Relaxed structures: Na2AgCl3

In Na2AgCl3, a fraction x of the Cl atoms was replaced by I. Every composition used one cell of 12 atoms with 6 of these sites, and the atoms and the lattice relaxed.

Na2AgCl3 (C2/m), relaxed in PBEsol (VASP):
{"group": "C2/m", "cell": {"a": 6.801, "b": 11.655, "c": 3.949, "beta": 125.48}, "sites": [["Ag", "2a", 0, 0, 0], ["Cl", "2d", 0, 0.5, 0.5], ["Cl", "4h", 0, 0.1622, 0.5], ["Na", "4g", 0, 0.3342, 0]]}

Na2AgCl3 (C2/m), relaxed in N12 (VASP):
{"group": "C2/m", "cell": {"a": 6.833, "b": 11.769, "c": 3.963, "beta": 125.39}, "sites": [["Ag", "2a", 0, 0, 0], ["Cl", "2d", 0, 0.5, 0.5], ["Cl", "4h", 0, 0.1646, 0.5], ["Na", "4g", 0, 0.3346, 0]]}

Na2AgCl3 (C2/m), relaxed in r2SCAN (GPAW):
{"group": "C2/m", "cell": {"a": 6.839, "b": 11.806, "c": 3.964, "beta": 125.41}, "sites": [["Ag", "2a", 0, 0, 0], ["Cl", "2d", 0, 0.5, 0.5], ["Cl", "4h", 0, 0.1663, 0.5], ["Na", "4g", 0, 0.3344, 0]]}

Na2AgCl3 (started in C2/m), relaxed in LDA (SIESTA):
{"group": "Immm", "cell": {"a": 3.884, "b": 5.438, "c": 11.437}, "sites": [["Ag", "2a", 0, 0, 0], ["Cl", "2d", 0, 0.5, 0], ["Cl", "4j", 0, 0.5, 0.3356], ["Na", "4i", 0, 0, 0.3346]]}

Na2AgI2Cl (Immm), relaxed in PBEsol (VASP):
{"group": "Immm", "cell": {"a": 4.177, "b": 6.293, "c": 12.733}, "sites": [["Ag", "2a", 0, 0, 0], ["Cl", "2d", 0, 0.5, 0], ["I", "4j", 0, 0.5, 0.341], ["Na", "4i", 0, 0, 0.358]]}

Na2AgI2Cl (started in Immm), relaxed in N12 (VASP):
{"group": "C2/m", "cell": {"a": 7.653, "b": 12.818, "c": 4.197, "beta": 123.23}, "sites": [["Ag", "2a", 0, 0, 0], ["Cl", "2d", 0, 0.5, 0.5], ["I", "4h", 0, 0.1602, 0.5], ["Na", "4g", 0, 0.3591, 0]]}

Na2AgI2Cl (started in Immm), relaxed in r2SCAN (GPAW):
{"group": "C2/m", "cell": {"a": 7.624, "b": 12.893, "c": 4.24, "beta": 123.78}, "sites": [["Ag", "2a", 0, 0, 0], ["Cl", "2d", 0, 0.5, 0.5], ["I", "4h", 0, 0.162, 0.5], ["Na", "4g", 0, 0.3581, 0]]}

Na2AgI2Cl (started in Immm), relaxed in LDA (SIESTA):
{"group": "C2/m", "cell": {"a": 7.357, "b": 12.542, "c": 4.135, "beta": 124.19}, "sites": [["Ag", "2a", 0, 0, 0], ["Cl", "2d", 0, 0.5, 0.5], ["I", "4h", 0, 0.162, 0.5], ["Na", "4g", 0, 0.3588, 0]]}

Na2AgI3 (C2/m), relaxed in PBEsol (VASP):
{"group": "C2/m", "cell": {"a": 7.661, "b": 13.253, "c": 4.406, "beta": 125.1}, "sites": [["Ag", "2a", 0, 0, 0], ["I", "2d", 0, 0.5, 0.5], ["I", "4h", 0, 0.1541, 0.5], ["Na", "4g", 0, 0.3314, 0]]}

Na2AgI3 (started in C2/m), relaxed in r2SCAN (GPAW):
{"group": "Immm", "cell": {"a": 4.486, "b": 6.362, "c": 13.444}, "sites": [["Ag", "2a", 0, 0, 0], ["I", "2d", 0, 0.5, 0], ["I", "4j", 0, 0.5, 0.3418], ["Na", "4i", 0, 0, 0.3328]]}
